Computed properties of BiSb3Te6 (Pm)

The starting structure is that of Sb2Te3 (R-3m), with 1/4 of the Sb replaced by Bi in one ordered arrangement.

How was it computed?
PBE+D3(BJ): plane-wave DFT (VASP), gave the structure
HSE06: hybrid DFT (VASP), at the PBE+D3(BJ) geometry
PET-MAD-S 1.6+D3(BJ): machine-learned potential, relaxed for itself

Computing times, on virtual CPUs of a shared server
Method | k-points | One run
PBE+D3(BJ) (VASP) | 3×6×3 | 4.4 min on 1 CPU
HSE06 (VASP) | 2×3×2 | 8.1 min on 2 CPUs
PET-MAD-S 1.6+D3(BJ) | n/a | under 1 s on 1 CPU
One run is the wall time to compute the 10-atom cell from scratch, at fixed geometry with those k-points, plus any analysis of its bands, orbitals and charges, which differs between methods.

Spin-orbit coupling is left out of the properties listed below, though the crystal holds Bi, Sb and Te.

Where are the atoms?
Monoclinic, Pm (No. 6), with a = 7.456 Å, b = 4.300 Å, c = 10.299 Å, β = 104.0°
Sb 1a (0.602, 0, 0.8064), 1a (0.402, 0, 0.1991), 1b (0.099, 1/2, 0.7976)
Te 1a (0.783, 0, 0.3734), 1a (0.212, 0, 0.6292), 1a (0.002, 0, 0.9948), 1b (0.297, 1/2, 0.3703), 1b (0.710, 1/2, 0.6347), 1b (0.495, 1/2, 0.9986)
Bi 1b (0.898, 1/2, 0.1959)

What is known of its stability?
At 0 K, PET-MAD-S 1.6+D3(BJ) finds no imaginary vibration in a supercell of 80 atoms.

What does the calculation predict?
Band gap (eV): PBE+D3(BJ) gives 0.00, HSE06 gives 0.24
Formation energy (eV/atom): PBE+D3(BJ) gives −0.150, PET-MAD-S 1.6+D3(BJ) gives −0.189
Volume per atom (Å³): PBE+D3(BJ) gives 32.03, PET-MAD-S 1.6+D3(BJ) gives 33.44
Bulk modulus (GPa): PET-MAD-S 1.6+D3(BJ) gives 28

It has no band gap in PBE+D3(BJ).

What has been measured?
The measured band gap is 0.17 eV (Sharma et al., 2014; one of 2 reports; on samples of about this composition whose sites are disordered), while HSE06 gives 0.24 eV.